Re3PtFe4 (Fmm2)

Re3PtFe4 was derived from MnFe (Pmma) by replacing Mn by Re, then replacing 25% of the Re by Pt in an ordered pattern.

We optimised the atoms and lattice with plane-wave PBEsol in our DFT code, keeping the symmetry. We then ran the hybrid HSE06 (our DFT code) and the hybrid HISS (our DFT code) on the result. For comparison we relaxed it with the machine-learned potential PET-OMat-S.

Computing times, on virtual CPUs of a shared AMD EPYC server
Method | k-points | One run
PBEsol (our DFT code) | 9×9×9 | 93 s on 1 CPU
r2SCAN (VASP) | 9×9×9 | not given
HISS (our DFT code) | 7×7×7 | 2.8 min on 6 CPUs
HSE06 (our DFT code) | 7×7×7 | 1.7 min on 6 CPUs
PET-OMat-S | n/a | under 1 s on 1 CPU
PBEsol+DMFT (w2dynamics) | 8×8×8 | not given
One run is the wall time to compute the 8-atom cell from scratch, at fixed geometry with those k-points, plus any analysis of its bands, orbitals and charges, which differs between methods. DMFT's k-points and times are for primitive cells, which can have fewer atoms, and one run covers its bands and all the iterations of its loop.

The properties listed below are for a state with no moment on Fe. HSE06 tends to make a metal's bands too wide and its moments too large, so a GGA is often nearer to measurement. HISS tends to make a metal's bands too wide and its moments too large, so a GGA is often nearer to measurement. HISS is a doubly range-separated hybrid on PBE, with exact exchange only at middle range. The density of states is a broadened average over interpolated bands, and can be 20% or more from the value at the Fermi level itself.

data_Re3PtFe4
_symmetry_space_group_name_H-M 'Fmm2'
_symmetry_Int_Tables_number 42
_cell_length_a 5.272
_cell_length_b 8.283
_cell_length_c 8.95
_cell_angle_alpha 90
_cell_angle_beta 90
_cell_angle_gamma 90
loop_
_atom_site_label
_atom_site_fract_x
_atom_site_fract_y
_atom_site_fract_z
Pt1 0 0 0.4647
Re1 0 0 0.968
Re2 0 0.2523 0.2862
Fe1 0.2496 0 0.206
Fe2 0.25 0.25 0.0415

At 0 K, PET-OMat-S finds no imaginary vibration in a supercell of 64 atoms. Its PBEsol energy of mixing from ReFe and PtFe in the Pmma structure is +33 meV/atom.

Property | Method and value
Formation energy (eV/atom) | PBEsol gives −0.068, PET-OMat-S gives −0.004
Volume per atom (Å³) | PBEsol gives 12.21, PET-OMat-S gives 12.67
Bulk modulus (GPa) | PET-OMat-S gives 262
Density of states within 0.4 eV of E_F (states/eV per atom) | PBEsol gives 0.98, HSE06 gives 0.61, HISS gives 0.59

It has no band gap in PBEsol, and the states at the Fermi level are mainly Fe d and Re d. It has none in HISS or HSE06 either. Dynamical mean-field theory (PBEsol+DMFT in w2dynamics; U = 6.6 eV and J = 0.82 eV on Fe d) describes the paramagnet at 600 K. Such results depend on U and J. The paramagnet is a Fermi liquid. It has a mass enhancement of 1.4 and no large unscreened d moment.